Relaxed structures from a DFT study of As on Te's site in ZnTe (F-43m)

They can include metastable forms and reference structures, such as a clean host or a free molecule. Learned potentials proposed many of the starting structures, and made any amorphous part.

A periodic cell (1 As, 26 Te and 27 Zn atoms, atomic moments summing to 0.8 μB), relaxed in DD-RSH-CAM:
54
Lattice="9.1221 0 -9.1221 0 9.1221 -9.1221 9.1221 9.1221 0" pbc="T T T"
Zn 9.269 9.269 -18.222
Zn 15.208 15.208 -18.237
Zn 12.01 12.156 -18.09
Te 16.756 16.752 -16.755
As 10.639 10.595 -16.721
Te 13.671 13.671 -16.717
Zn 12.143 9.275 -15.351
Zn 9.275 12.147 -15.354
Zn 9.122 6.092 -15.204
Zn 6.088 9.123 -15.206
Zn 15.2 12.165 -15.196
Zn 12.164 15.206 -15.198
Te 10.678 7.628 -13.717
Te 13.679 10.63 -13.683
Te 7.643 10.654 -13.722
Te 10.637 13.668 -13.686
Te 16.724 13.685 -13.684
Te 13.689 16.724 -13.679
Zn 9.118 3.047 -12.16
Zn 6.081 6.08 -12.16
Zn 12.157 6.088 -12.161
Zn 3.043 9.122 -12.159
Zn 9.127 9.12 -12.168
Zn 15.198 9.123 -12.159
Zn 6.081 12.159 -12.162
Zn 12.164 12.162 -12.162
Zn 9.122 15.204 -12.16
Te 10.637 4.549 -10.629
Te 7.597 7.602 -10.645
Te 13.678 7.588 -10.634
Te 10.638 10.636 -10.637
Te 16.726 10.631 -10.639
Te 4.507 10.656 -10.588
Te 7.594 13.666 -10.639
Te 13.679 13.677 -10.638
Te 10.639 16.717 -10.641
Zn 6.081 3.041 -9.123
Zn 3.038 6.083 -9.12
Zn 9.118 6.083 -9.123
Zn 6.076 9.123 -9.122
Zn 12.16 9.123 -9.12
Zn 9.122 12.165 -9.116
Te 7.607 4.545 -7.597
Te 4.56 7.593 -7.597
Te 10.639 7.591 -7.598
Te 7.596 10.635 -7.595
Te 13.679 10.635 -7.598
Te 10.64 13.675 -7.596
Zn 6.08 6.081 -6.078
Zn 9.123 9.122 -6.079
Zn 12.161 12.161 -6.081
Te 4.556 4.544 -4.551
Te 7.597 7.59 -4.556
Te 10.638 10.636 -4.554

A periodic cell (27 Te and 27 Zn atoms), relaxed in DD-RSH-CAM:
54
Lattice="9.1221 0 -9.1221 0 9.1221 -9.1221 9.1221 9.1221 0" pbc="T T T"
Te 10.63 10.64 -16.727
Te 13.67 13.668 -16.737
Te 16.717 16.718 -16.731
Zn 12.16 9.123 -15.205
Zn 15.2 12.168 -15.204
Zn 18.238 15.204 -15.207
Te 10.631 7.596 -13.688
Te 7.593 10.638 -13.685
Te 13.673 10.639 -13.688
Te 10.631 13.68 -13.685
Te 16.718 13.675 -13.687
Te 13.717 16.668 -13.739
Zn 6.084 6.076 -12.157
Zn 12.161 6.084 -12.162
Zn 9.12 9.121 -12.163
Zn 15.2 9.122 -12.164
Zn 12.158 12.162 -12.164
Te 4.507 10.588 -10.699
Te 10.634 16.714 -10.656
Te 10.629 4.556 -10.647
Te 7.593 7.596 -10.646
Te 13.674 7.598 -10.644
Te 10.631 10.639 -10.647
Te 16.711 10.638 -10.645
Te 7.584 13.673 -10.646
Te 13.67 13.679 -10.647
Zn 6.079 3.048 -9.122
Zn 3.039 6.085 -9.122
Zn 9.118 6.082 -9.12
Zn 15.198 6.08 -9.119
Zn 6.069 9.124 -9.133
Zn 12.158 9.123 -9.126
Zn 18.239 9.122 -9.122
Zn 9.118 12.164 -9.124
Te 7.592 4.559 -7.604
Te 4.551 7.597 -7.604
Te 10.632 7.599 -7.607
Te 7.582 10.636 -7.613
Te 13.671 10.64 -7.608
Te 10.632 13.679 -7.606
Zn 6.087 0.008 -6.091
Zn 9.117 3.045 -6.08
Zn 6.077 6.081 -6.083
Zn 12.151 6.072 -6.094
Zn 9.114 9.125 -6.087
Zn 12.154 12.161 -6.08
Te 4.548 4.556 -4.566
Te 7.59 7.597 -4.567
Te 10.631 10.626 -4.572
Zn 12.154 9 -3.169
Zn 6.07 3.036 -3.039
Zn 9.112 6.083 -3.037
Zn 9.117 12.158 -3.046
Zn 3.041 3.035 -0.009
